Relaxed structures: La2RhSe

In La2RhSe, every Rh atom was replaced by Ga, Ru or Pt. Each began in the structure of La2RhSe, and the atoms and the lattice relaxed within its symmetry.

La2RhSe (R-3m), relaxed in SOGGA (VASP):
{"group": "R-3m", "cell": {"a": 4.096, "c": 21.681}, "sites": [["La", "6c", 0, 0, 0.2574], ["Rh", "3a", 0, 0, 0], ["Se", "3b", 0, 0, 0.5]]}

La2RhSe (R-3m), relaxed in LDA (VASP):
{"group": "R-3m", "cell": {"a": 4.088, "c": 21.563}, "sites": [["La", "6c", 0, 0, 0.2576], ["Rh", "3a", 0, 0, 0], ["Se", "3b", 0, 0, 0.5]]}

La2RhSe (R-3m), relaxed in r2SCAN+SOC (our DFT code):
{"group": "R-3m", "cell": {"a": 4.181, "c": 22.014}, "sites": [["La", "6c", 0, 0, 0.2581], ["Rh", "3a", 0, 0, 0], ["Se", "3b", 0, 0, 0.5]]}

La2RhSe (R-3m), relaxed in HSE06 (our DFT code):
{"group": "R-3m", "cell": {"a": 4.17, "c": 21.984}, "sites": [["La", "6c", 0, 0, 0.258], ["Rh", "3a", 0, 0, 0], ["Se", "3b", 0, 0, 0.5]]}

La2GaSe (R-3m), relaxed in PBEsol (our DFT code):
{"group": "R-3m", "cell": {"a": 4.179, "c": 22.729}, "sites": [["Ga", "3a", 0, 0, 0], ["La", "6c", 0, 0, 0.2468], ["Se", "3b", 0, 0, 0.5]]}

La2GaSe (R-3m), relaxed in SOGGA (VASP):
{"group": "R-3m", "cell": {"a": 4.155, "c": 22.684}, "sites": [["Ga", "3a", 0, 0, 0], ["La", "6c", 0, 0, 0.2466], ["Se", "3b", 0, 0, 0.5]]}

La2GaSe (R-3m), relaxed in LDA (VASP):
{"group": "R-3m", "cell": {"a": 4.149, "c": 22.514}, "sites": [["Ga", "3a", 0, 0, 0], ["La", "6c", 0, 0, 0.247], ["Se", "3b", 0, 0, 0.5]]}

La2GaSe (R-3m), relaxed in r2SCAN+SOC (our DFT code):
{"group": "R-3m", "cell": {"a": 4.25, "c": 23.055}, "sites": [["Ga", "3a", 0, 0, 0], ["La", "6c", 0, 0, 0.2482], ["Se", "3b", 0, 0, 0.5]]}

La2GaSe (R-3m), relaxed in HSE06 (our DFT code):
{"group": "R-3m", "cell": {"a": 4.222, "c": 23.168}, "sites": [["Ga", "3a", 0, 0, 0], ["La", "6c", 0, 0, 0.2474], ["Se", "3b", 0, 0, 0.5]]}

La2RuSe (R-3m), unstable to distortion according to a learned potential, relaxed in PBEsol (our DFT code):
{"group": "R-3m", "cell": {"a": 4.164, "c": 21.226}, "sites": [["La", "6c", 0, 0, 0.2594], ["Ru", "3a", 0, 0, 0], ["Se", "3b", 0, 0, 0.5]]}

La2RuSe (R-3m), unstable to distortion according to a learned potential, relaxed in SOGGA (VASP):
{"group": "R-3m", "cell": {"a": 4.138, "c": 21.183}, "sites": [["La", "6c", 0, 0, 0.2592], ["Ru", "3a", 0, 0, 0], ["Se", "3b", 0, 0, 0.5]]}

La2RuSe (R-3m), unstable to distortion according to a learned potential, relaxed in LDA (VASP):
{"group": "R-3m", "cell": {"a": 4.136, "c": 21.033}, "sites": [["La", "6c", 0, 0, 0.2595], ["Ru", "3a", 0, 0, 0], ["Se", "3b", 0, 0, 0.5]]}

La2RuSe (R-3m), unstable to distortion according to a learned potential, relaxed in HSE06 (our DFT code):
{"group": "R-3m", "cell": {"a": 4.205, "c": 21.522}, "sites": [["La", "6c", 0, 0, 0.2595], ["Ru", "3a", 0, 0, 0], ["Se", "3b", 0, 0, 0.5]]}

La2PtSe (R-3m), relaxed in SOGGA (VASP):
{"group": "R-3m", "cell": {"a": 4.12, "c": 22.04}, "sites": [["La", "6c", 0, 0, 0.256], ["Pt", "3a", 0, 0, 0], ["Se", "3b", 0, 0, 0.5]]}

La2PtSe (R-3m), relaxed in LDA (VASP):
{"group": "R-3m", "cell": {"a": 4.11, "c": 21.966}, "sites": [["La", "6c", 0, 0, 0.2561], ["Pt", "3a", 0, 0, 0], ["Se", "3b", 0, 0, 0.5]]}

La2PtSe (R-3m), relaxed in r2SCAN+SOC (our DFT code):
{"group": "R-3m", "cell": {"a": 4.22, "c": 22.306}, "sites": [["La", "6c", 0, 0, 0.2572], ["Pt", "3a", 0, 0, 0], ["Se", "3b", 0, 0, 0.5]]}
